Relaxed structures: TiW2NbO8

In TiW2NbO8, one W atom in 4 (site 2 of 2) was replaced by Sc, Pd or Ta. All runs used one cell of 24 atoms, in which the atoms and the lattice relaxed.

TiW2NbO8 (Pmm2), relaxed in PBEsol:
{"group": "Pmm2", "cell": {"a": 4.022, "b": 6.099, "c": 8.479}, "sites": [["Nb", "1c", 0.5, 0, 0.3664], ["O", "1a", 0, 0, 0.4107], ["O", "1b", 0, 0.5, 0.1162], ["O", "1c", 0.5, 0, 0.5969], ["O", "1d", 0.5, 0.5, 0.8752], ["O", "2g", 0, 0.2428, 0.7682], ["O", "2h", 0.5, 0.2465, 0.2322], ["Ti", "1a", 0, 0, 0.6431], ["W", "1b", 0, 0.5, 0.8843], ["W", "1d", 0.5, 0.5, 0.1063]]}

TiW2NbO8 (Pmm2), relaxed in r2SCAN (doubtful: it relaxed to a cell whose proportions differ from the given one's by over 8%):
{"group": "Pmm2", "cell": {"a": 4.072, "b": 6.351, "c": 8.02}, "sites": [["Nb", "1a", 0, 0, 0.3582], ["O", "1a", 0, 0, 0.5997], ["O", "1b", 0, 0.5, 0.8666], ["O", "1c", 0.5, 0, 0.4082], ["O", "1d", 0.5, 0.5, 0.1286], ["O", "2g", 0, 0.2429, 0.223], ["O", "2h", 0.5, 0.2416, 0.7752], ["Ti", "1c", 0.5, 0, 0.6508], ["W", "1b", 0, 0.5, 0.1077], ["W", "1d", 0.5, 0.5, 0.8838]]}

TiW2NbO8 (Pmm2), relaxed in HSEsol (doubtful: it relaxed to a cell whose proportions differ from the given one's by over 8%):
{"group": "Pmm2", "cell": {"a": 4.041, "b": 6.33, "c": 7.856}, "sites": [["Nb", "1a", 0, 0, 0.3559], ["O", "1a", 0, 0, 0.6002], ["O", "1b", 0, 0.5, 0.8637], ["O", "1c", 0.5, 0, 0.4095], ["O", "1d", 0.5, 0.5, 0.1323], ["O", "2g", 0, 0.2409, 0.2204], ["O", "2h", 0.5, 0.2396, 0.7765], ["Ti", "1c", 0.5, 0, 0.6531], ["W", "1b", 0, 0.5, 0.1066], ["W", "1d", 0.5, 0.5, 0.885]]}

TiW2NbO8 (Pmm2), relaxed in HSE06 (doubtful: it relaxed to a cell whose proportions differ from the given one's by over 8%):
{"group": "Pmm2", "cell": {"a": 4.071, "b": 6.362, "c": 7.902}, "sites": [["Nb", "1a", 0, 0, 0.3553], ["O", "1a", 0, 0, 0.5989], ["O", "1b", 0, 0.5, 0.8648], ["O", "1c", 0.5, 0, 0.4101], ["O", "1d", 0.5, 0.5, 0.1319], ["O", "2g", 0, 0.2408, 0.2208], ["O", "2h", 0.5, 0.2398, 0.7763], ["Ti", "1c", 0.5, 0, 0.6531], ["W", "1b", 0, 0.5, 0.1068], ["W", "1d", 0.5, 0.5, 0.8847]]}

Sc substituting for W (site 2 of 2) in TiW2NbO8 (Pmm2), 1 in 4, relaxed in PBEsol:
{"group": "Fmm2", "cell": {"a": 8.03, "b": 12.689, "c": 16.539}, "sites": [["Nb", "8b", 0.25, 0.25, 0.3199], ["O", "4a", 0, 0, 0.4293], ["O", "4a", 0, 0, 0.9509], ["O", "8b", 0.25, 0.25, 0.2037], ["O", "8c", 0, 0.1254, 0.6067], ["O", "8c", 0, 0.1396, 0.1269], ["O", "8c", 0, 0.2436, 0.7967], ["O", "8d", 0.2477, 0, 0.0569], ["O", "16e", 0.245, 0.127, 0.8843], ["Sc", "4a", 0, 0, 0.0775], ["Ti", "8c", 0, 0.2413, 0.6763], ["W", "4a", 0, 0, 0.5487], ["W", "8d", 0.2465, 0, 0.9412]]}

Sc substituting for W (site 2 of 2) in TiW2NbO8 (Pmm2), 1 in 4, relaxed in r2SCAN:
{"group": "Fmm2", "cell": {"a": 8.054, "b": 12.782, "c": 16.454}, "sites": [["Nb", "8b", 0.25, 0.25, 0.3211], ["O", "4a", 0, 0, 0.4269], ["O", "4a", 0, 0, 0.9527], ["O", "8b", 0.25, 0.25, 0.2041], ["O", "8c", 0, 0.1252, 0.6055], ["O", "8c", 0, 0.1412, 0.1261], ["O", "8c", 0, 0.2424, 0.7964], ["O", "8d", 0.2469, 0, 0.0572], ["O", "16e", 0.2453, 0.1272, 0.8851], ["Sc", "4a", 0, 0, 0.0797], ["Ti", "8c", 0, 0.2403, 0.6753], ["W", "4a", 0, 0, 0.547], ["W", "8d", 0.2466, 0, 0.9411]]}

Sc substituting for W (site 2 of 2) in TiW2NbO8 (Pmm2), 1 in 4, relaxed in HSE06:
{"group": "Fmm2", "cell": {"a": 8.026, "b": 12.729, "c": 16.413}, "sites": [["Nb", "8b", 0.25, 0.25, 0.3213], ["O", "4a", 0, 0, 0.4266], ["O", "4a", 0, 0, 0.9532], ["O", "8b", 0.25, 0.25, 0.2047], ["O", "8c", 0, 0.126, 0.6057], ["O", "8c", 0, 0.1422, 0.1263], ["O", "8c", 0, 0.2417, 0.7959], ["O", "8d", 0.2463, 0, 0.0573], ["O", "16e", 0.2456, 0.1279, 0.8851], ["Sc", "4a", 0, 0, 0.0798], ["Ti", "8c", 0, 0.2397, 0.6747], ["W", "4a", 0, 0, 0.5456], ["W", "8d", 0.2465, 0, 0.9412]]}

Pd substituting for W (site 2 of 2) in TiW2NbO8 (Pmm2), 1 in 4, relaxed in PBEsol:
{"group": "Fmm2", "cell": {"a": 7.85, "b": 12.77, "c": 17.505}, "sites": [["Nb", "8b", 0.25, 0.25, 0.3177], ["O", "4a", 0, 0, 0.4524], ["O", "4a", 0, 0, 0.9297], ["O", "8b", 0.25, 0.25, 0.2076], ["O", "8c", 0, 0.118, 0.6213], ["O", "8c", 0, 0.1529, 0.118], ["O", "8c", 0, 0.2435, 0.799], ["O", "8d", 0.2375, 0, 0.5372], ["O", "16e", 0.2471, 0.1261, 0.3772], ["Pd", "4a", 0, 0, 0.1241], ["Ti", "8c", 0, 0.2469, 0.679], ["W", "4a", 0, 0, 0.5657], ["W", "8d", 0.237, 0, 0.9299]]}

Pd substituting for W (site 2 of 2) in TiW2NbO8 (Pmm2), 1 in 4, relaxed in r2SCAN:
{"group": "Fmm2", "cell": {"a": 7.865, "b": 12.814, "c": 17.467}, "sites": [["Nb", "8b", 0.25, 0.25, 0.3182], ["O", "4a", 0, 0, 0.4528], ["O", "4a", 0, 0, 0.9297], ["O", "8b", 0.25, 0.25, 0.2074], ["O", "8c", 0, 0.1175, 0.6215], ["O", "8c", 0, 0.1543, 0.1155], ["O", "8c", 0, 0.2442, 0.7985], ["O", "8d", 0.2364, 0, 0.5374], ["O", "16e", 0.2475, 0.1265, 0.3778], ["Pd", "4a", 0, 0, 0.1272], ["Ti", "8c", 0, 0.248, 0.6779], ["W", "4a", 0, 0, 0.5661], ["W", "8d", 0.2362, 0, 0.93]]}

Pd substituting for W (site 2 of 2) in TiW2NbO8 (Pmm2), 1 in 4, relaxed in HSE06:
{"group": "Fmm2", "cell": {"a": 7.828, "b": 12.731, "c": 17.687}, "sites": [["Nb", "8b", 0.25, 0.25, 0.3182], ["O", "4a", 0, 0, 0.4521], ["O", "4a", 0, 0, 0.9282], ["O", "8b", 0.25, 0.25, 0.2089], ["O", "8c", 0, 0.1168, 0.6193], ["O", "8c", 0, 0.155, 0.1198], ["O", "8c", 0, 0.2436, 0.7975], ["O", "8d", 0.233, 0, 0.5348], ["O", "16e", 0.2486, 0.1274, 0.3768], ["Pd", "4a", 0, 0, 0.1362], ["Ti", "8c", 0, 0.2465, 0.679], ["W", "4a", 0, 0, 0.5639], ["W", "8d", 0.2358, 0, 0.9287]]}

Ta substituting for W (site 2 of 2) in TiW2NbO8 (Pmm2), 1 in 4, relaxed in PBEsol (doubtful):
{"group": "Fmm2", "cell": {"a": 8.08, "b": 12.493, "c": 16.55}, "sites": [["Nb", "8b", 0.25, 0.25, 0.318], ["O", "4a", 0, 0, 0.4368], ["O", "4a", 0, 0, 0.9431], ["O", "8b", 0.25, 0.25, 0.2006], ["O", "8c", 0, 0.1275, 0.6129], ["O", "8c", 0, 0.1315, 0.1188], ["O", "8c", 0, 0.2472, 0.7957], ["O", "8d", 0.2496, 0, 0.0636], ["O", "16e", 0.2486, 0.1271, 0.8846], ["Ta", "4a", 0, 0, 0.0636], ["Ti", "8c", 0, 0.2458, 0.6775], ["W", "4a", 0, 0, 0.5547], ["W", "8d", 0.2493, 0, 0.9445]]}
